Relaxed structures: CrMnO4

One point defect at a time was put into CrMnO4: Cr vacancy; Mn vacancy. The perfect cell has 24 atoms. Its lattice was held, and the atoms relaxed.

A neutral Cr vacancy in CrMnO4 (Cmmm), 24-atom cell, spin-polarized, relaxed in PBEsol (VASP):
{"group": "Immm", "cell": {"a": 6.206, "b": 6.212, "c": 11.409}, "sites": [["Cr", "2b", 0, 0.5, 0.5], ["Cr", "4j", 0, 0.5, 0.2343], ["Mn", "4i", 0, 0, 0.1177], ["Mn", "4i", 0, 0, 0.3722], ["O", "4g", 0, 0.1904, 0], ["O", "4h", 0, 0.1944, 0.5], ["O", "8l", 0, 0.1978, 0.2479], ["O", "8m", 0.1925, 0.5, 0.3742], ["O", "8m", 0.2062, 0.5, 0.1397]]}
